Crystal record: HoCo2As2 (P4/nmm)

The starting structure is that of CeNi2As2 (P4/nmm), with Ce replaced by Ho, and Ni replaced by Co.

Method
VASP relaxed the atoms and the lattice in PBE, with PBE PAW potentials (Co, As, Ho_3), a 520 eV cutoff, Gaussian smearing of 0.1 eV and 7×7×3 k-points along the computed cell's own vectors. The spins are collinear and spin–orbit coupling is left out, so no moment has an orbital part. An atom's moment is the part within a sphere round it, so the atoms' moments needn't add up to the cell's. In a test, such moments on V to Ni lay typically 0.2 to 0.4 μB from measured ordered moments. In a test, a search of spin orders like the one below ended with antiparallel spins for three in four known antiferromagnets, and with parallel ones for seven in eight ferromagnets.

Computing times, on virtual CPUs of a shared server
Method | k-points | Work | Runs | Total CPU time
PBE (VASP) | 7×7×3 | 1 cell of 10 atoms, relaxed | 5 | 1.8 h
A total includes any relaxation, mostly from another method's geometry, and further runs for band edges, spin states, other properties or references, whose cells and meshes can differ.

The 4f electrons of Ho are frozen in the core, as in Ho³⁺, so no computed moment includes theirs. By Hund's rules the free ion has 10 μB, from spin and orbit together, and a crystal's field can lower that. The PBE formation energy is against the pure elements, each relaxed by the same method, and has no fitted corrections. In a test on known compounds, such values lay typically 0.05 eV per atom from measured enthalpies, and over 0.18 in one case of ten. It doesn't show whether the crystal is stable against other compounds.

Structure
The crystal is tetragonal (P4/nmm). Its 10-atom cell in JSON:
{"lattice_angstrom": [[4.082, 0.0, 0.0], [0.0, 4.082, 0.0], [0.0, 0.0, 9.3783]], "species": ["Co", "Co", "Co", "Co", "As", "As", "As", "As", "Ho", "Ho"], "fractional": [[0.5, 0.0, 0.881], [0.5, 0.5, 0.5], [0.0, 0.5, 0.119], [0.0, 0.0, 0.5], [0.0, 0.5, 0.3659], [0.5, 0.5, 0.0], [0.0, 0.0, 0.0], [0.5, 0.0, 0.6341], [0.5, 0.0, 0.2493], [0.0, 0.5, 0.7507]]}

Spin moments in μB, without the 4f electrons of Ho, in the same order of atoms:
PBE: −0.04 0.61 −0.04 0.61 0.00 0.00 0.00 0.00 −0.01 −0.01

Results
Property | Method and value
Net spin moment of the 10-atom cell, without the 4f electrons of Ho | PBE gives 1.08 μB
Formation energy | PBE gives −0.708 eV/atom
Volume | PBE gives 15.63 Å³ per atom

In PBE the state given has parallel spins, and no gap or one of under 0.1 eV. Its spins started with sizes of 2.5 μB on Co. The crystal was first relaxed from a start with parallel spins, and two other patterns of signs were then tried at that geometry. The first state is the one given. The nearest other had antiparallel spins that cancel, and lay within 1 meV per atom of Co of it, above or below. So small a difference leaves the true order open. The relaxation kept the symmetry of the atoms and their starting spins. Any distortions of under 0.02 Å were then averaged out.